Sc3CoGa3Ge2 (P-62m)

The starting structure is a calculated one from the Open Quantum Materials Database.

How was it computed?
VASP relaxed the cell in r2SCAN, with PBE PAW potentials (Sc_sv, Co, Ga_d, Ge_d), a 500 eV cutoff, Gaussian smearing of 0.1 eV. A copy was also relaxed with PBEsol (Quantum ESPRESSO) and the machine-learned potential MACE-MPA-0.

Computing times, on virtual CPUs of a shared Intel Xeon server
Method | k-points | One run
r2SCAN (VASP) | 5×5×8 | not given
r2SCAN (GPAW) | 5×5×8 | 4.6 min on 6 CPUs
PBEsol (Quantum ESPRESSO) | 5×5×8 | not given
OFR2 (VASP) | 5×5×8 | not given
MACE-MPA-0 | n/a | under 1 s on 1 CPU
PBEsol+DMFT (w2dynamics) | 8×6×6 | not given
One run is the wall time to compute the 9-atom cell from scratch, at fixed geometry with those k-points, plus any analysis of its bands, orbitals and charges, which differs between methods. DMFT's k-points and times are for primitive cells, which can have fewer atoms, and one run covers its bands and all the iterations of its loop.

The properties listed below are for a state with no moment on Co. The density of states is a broadened average over interpolated bands, and can be 20% or more from the value at the Fermi level itself.

Where are the atoms?
data_Sc3CoGa3Ge2
_symmetry_space_group_name_H-M 'P-62m'
_symmetry_Int_Tables_number 189
_cell_length_a 6.634
_cell_length_b 6.634
_cell_length_c 3.941
_cell_angle_alpha 90
_cell_angle_beta 90
_cell_angle_gamma 120
loop_
_atom_site_label
_atom_site_fract_x
_atom_site_fract_y
_atom_site_fract_z
Sc1 0 0.6018 0
Co1 0 0 0
Ga1 0 0.2335 0.5
Ge1 0.3333 0.6667 0.5

What does the calculation predict?
Property | Method and value
Formation energy (eV/atom) | r2SCAN gives −0.719, PBEsol gives −0.740, MACE-MPA-0 gives −0.678
Volume per atom (Å³) | r2SCAN gives 16.69, PBEsol gives 16.27, MACE-MPA-0 gives 16.97
Bulk modulus (GPa) | MACE-MPA-0 gives 99
Density of states at E_F (states/eV per atom) | r2SCAN gives 0.28, PBEsol gives 0.28

It has no band gap in r2SCAN, and the states at the Fermi level are mainly Sc d and Co d. Dynamical mean-field theory (PBEsol+DMFT in w2dynamics; U = 7.3 eV and J = 0.88 eV on Co d) describes the paramagnet at 600 K. Such results depend on U and J. The paramagnet is a Fermi liquid. It has a mass enhancement of 1.1 and no large unscreened d moment.

What is known of its stability?
At 0 K, MACE-MPA-0 finds no imaginary vibration in a supercell of 72 atoms.